Relaxed structures: Hg2SeTe

In Hg2SeTe, one Hg atom in 14 (next to 1 Se and 3 Te) was replaced by Al, Cu or Zn. All runs used one cell of 28 atoms, in which the atoms and the lattice relaxed.

Hg2SeTe (R3m), relaxed in r2SCAN (VASP):
{"group": "R3m", "cell": {"a": 4.515, "c": 22.15}, "sites": [["Hg", "3a", 0, 0, 0.5044], ["Hg", "3a", 0, 0, 0.9951], ["Se", "3a", 0, 0, 0.8745], ["Te", "3a", 0, 0, 0.3759]]}

Al substituting for Hg (next to 1 Se and 3 Te) in Hg2SeTe (R3m), 1 in 14, relaxed in r2SCAN (VASP):
{"group": "R3", "cell": {"a": 11.923, "c": 22.063}, "sites": [["Al", "3a", 0, 0, 0.9939], ["Hg", "3a", 0, 0, 0.5035], ["Hg", "9b", 0.0472, 0.232, 0.1716], ["Hg", "9b", 0.0536, 0.2386, 0.6596], ["Hg", "9b", 0.1395, 0.7131, 0.9958], ["Hg", "9b", 0.1432, 0.7184, 0.5072], ["Se", "3a", 0, 0, 0.8847], ["Se", "9b", 0.0416, 0.2361, 0.5389], ["Se", "9b", 0.1419, 0.7154, 0.8743], ["Te", "3a", 0, 0, 0.3749], ["Te", "9b", 0.0431, 0.2233, 0.0391], ["Te", "9b", 0.1484, 0.7193, 0.3779]]}

Cu substituting for Hg (next to 1 Se and 3 Te) in Hg2SeTe (R3m), 1 in 14, relaxed in r2SCAN (VASP):
{"group": "R3", "cell": {"a": 11.823, "c": 21.963}, "sites": [["Cu", "3a", 0, 0, 0.9942], ["Hg", "3a", 0, 0, 0.506], ["Hg", "9b", 0.0469, 0.2379, 0.1677], ["Hg", "9b", 0.0514, 0.245, 0.662], ["Hg", "9b", 0.1448, 0.7218, 0.9962], ["Hg", "9b", 0.1471, 0.7104, 0.5063], ["Se", "3a", 0, 0, 0.8855], ["Se", "9b", 0.0476, 0.2396, 0.5405], ["Se", "9b", 0.1427, 0.714, 0.8747], ["Te", "3a", 0, 0, 0.3759], ["Te", "9b", 0.0426, 0.2166, 0.0388], ["Te", "9b", 0.1453, 0.7174, 0.3765]]}

Cu substituting for Hg (next to 1 Se and 3 Te) in Hg2SeTe (R3m), 1 in 14, relaxed in PBEsol (Quantum ESPRESSO):
{"group": "R3", "cell": {"a": 11.722, "c": 21.81}, "sites": [["Cu", "3a", 0, 0, 0.9932], ["Hg", "3a", 0, 0, 0.5061], ["Hg", "9b", 0.047, 0.2377, 0.1682], ["Hg", "9b", 0.0511, 0.2449, 0.6617], ["Hg", "9b", 0.1445, 0.7215, 0.9958], ["Hg", "9b", 0.147, 0.711, 0.5066], ["Se", "3a", 0, 0, 0.8852], ["Se", "9b", 0.0475, 0.2395, 0.5405], ["Se", "9b", 0.1427, 0.7141, 0.8746], ["Te", "3a", 0, 0, 0.376], ["Te", "9b", 0.0426, 0.2163, 0.0391], ["Te", "9b", 0.1452, 0.7172, 0.3767]]}

Zn substituting for Hg (next to 1 Se and 3 Te) in Hg2SeTe (R3m), 1 in 14, relaxed in r2SCAN (VASP):
{"group": "R3", "cell": {"a": 11.887, "c": 21.994}, "sites": [["Hg", "3a", 0, 0, 0.4958], ["Hg", "9b", 0.0475, 0.8116, 0.1607], ["Hg", "9b", 0.0508, 0.8088, 0.6701], ["Hg", "9b", 0.1426, 0.4245, 0.0052], ["Hg", "9b", 0.1446, 0.4314, 0.4973], ["Se", "3a", 0, 0, 0.1177], ["Se", "9b", 0.0474, 0.8087, 0.7918], ["Se", "9b", 0.1406, 0.4285, 0.1265], ["Te", "3a", 0, 0, 0.6248], ["Te", "9b", 0.0507, 0.813, 0.2899], ["Te", "9b", 0.1537, 0.443, 0.6269], ["Zn", "3a", 0, 0, 0.0064]]}

Zn substituting for Hg (next to 1 Se and 3 Te) in Hg2SeTe (R3m), 1 in 14, relaxed in PBEsol (Quantum ESPRESSO):
{"group": "R3", "cell": {"a": 11.784, "c": 21.835}, "sites": [["Hg", "3a", 0, 0, 0.4955], ["Hg", "9b", 0.0475, 0.8117, 0.1604], ["Hg", "9b", 0.0507, 0.8088, 0.6707], ["Hg", "9b", 0.1425, 0.4245, 0.0056], ["Hg", "9b", 0.1445, 0.431, 0.4968], ["Se", "3a", 0, 0, 0.1181], ["Se", "9b", 0.0475, 0.8088, 0.792], ["Se", "9b", 0.1408, 0.4285, 0.1266], ["Te", "3a", 0, 0, 0.6247], ["Te", "9b", 0.0506, 0.8129, 0.2898], ["Te", "9b", 0.1536, 0.4428, 0.6265], ["Zn", "3a", 0, 0, 0.0065]]}
